Computed properties of Na3Fe3PtO8 (R-3m)

This crystal was derived from Na3Fe3NiO8 (R-3m; itself made from Li3Fe3NiO8 by substitution) by replacing Ni by Pt.

How was it computed?
Structure relaxed by PBEsol in the program VASP. Also run on that structure: PBE (GPAW). Relaxed separately: the machine-learned potential PET-OMat-S.

Computing times, on virtual CPUs of a shared server
Method | k-points | One run
PBEsol (VASP) | 7×7×7 | not given
PBE (GPAW) | 7×7×7 | 9.1 min on 8 CPUs
PET-OMat-S | n/a | under 1 s on 1 CPU
One run is the wall time to compute the 15-atom cell from scratch, at fixed geometry with those k-points, plus any analysis of its bands, orbitals and charges, which differs between methods.

The density of states is a broadened average over interpolated bands, and can be 20% or more from the value at the Fermi level itself. PBEsol often misses the gap of magnetic compounds like this one. Bulk Na3Fe3PtO8 was computed with parallel spins. At its relaxed geometry under PBEsol, one antiparallel start ends about 60 meV per magnetic atom lower, so the moment, gap and stability given are not the ground state's. A review of the runs doubts the volume per atom, density of states, spin moment per atom and formation energy from PBEsol (VASP) and PBE (GPAW), as the run may have ended in a false, metastable or unconverged electronic or spin state.

Where are the atoms?
Trigonal, R-3m (No. 166, hexagonal axes), with a = 6.027 Å, c = 16.256 Å
O 6c (0, 0, 0.2683), 18h (0.1641, 0.3282, 0.0658)
Na 9d (0, 1/2, 1/2)
Fe 9e (0, 1/2, 0)
Pt 3a (0, 0, 0)

What does the calculation predict?
Property | Method and value
Formation energy (eV/atom) | PBEsol gives −1.262
Spin moment per atom (μB) | PBEsol gives 0.93, PBE gives 0.94
Volume per atom (Å³) | PBEsol gives 11.37, PET-OMat-S gives 11.87
Bulk modulus (GPa) | PET-OMat-S gives 95
Density of states within 0.4 eV of E_F (states/eV per atom) | PBEsol gives 0.49, PBE gives 0.42

It has no band gap in PBEsol, and the states at the Fermi level are mainly Fe d and O p. In Quantum ESPRESSO, PBEsol gives a density of states within 0.4 eV of E_F of 0.39 states/eV per atom.

What is known of its stability?
At 0 K, PET-OMat-S finds no imaginary vibration at the zone centre.